Computed properties of TlIn7Te4 (Cm)

This crystal was built from In2Se (P63/mmc) by replacing Se by Te, then replacing 12.5% of the In by Tl in an ordered pattern.

The geometry is from PBEsol (VASP, 450 eV cutoff) under symmetry constraints. Values from the machine-learned potential PET-OMAD-S follow a separate relaxation.

Computing times, on virtual CPUs of a shared Intel Xeon server
Method | k-points | One run
PBEsol (VASP) | 7×7×7 | 3.4 min on 8 CPUs
r2SCAN (VASP) | 7×7×7 | 3.3 min on 16 CPUs
PET-OMAD-S | n/a | under 1 s on 1 CPU
One run is the wall time to compute the 12-atom cell from scratch, at fixed geometry with those k-points, plus any analysis of its bands, orbitals and charges, which differs between methods.

The density of states is a broadened average over interpolated bands, and can be 20% or more from the value at the Fermi level itself.

The crystal is monoclinic (Cm). Its primitive cell in POSCAR format:
TlIn7Te4
1.0
-2.1682 3.7554 0
-6.5372 -3.7743 0.0009
4.3514 0.0087 11.2836
Te Tl In
4 1 7
Direct
0.1296 0.1355 0.2593
0.6276 0.6246 0.2553
0.3732 0.3715 0.7464
0.8751 0.8739 0.7502
0.5408 0.8768 0.0816
0.0446 0.3761 0.0892
0.4563 0.133 0.9125
0.9544 0.6086 0.9088
0.292 0.9532 0.584
0.7905 0.4619 0.5809
0.708 0.0417 0.4159
0.2079 0.5431 0.4159

Property | Method and value
Formation energy (eV/atom) | PBEsol gives −0.172, PET-OMAD-S gives −0.173
Volume per atom (Å³) | PBEsol gives 30.78, PET-OMAD-S gives 30.52
Bulk modulus (GPa) | PET-OMAD-S gives 29
Density of states within 0.4 eV of E_F (states/eV per atom) | PBEsol gives 0.32

It has no band gap in PBEsol.

At 0 K, PET-OMAD-S finds no imaginary vibration in a supercell of 24 atoms.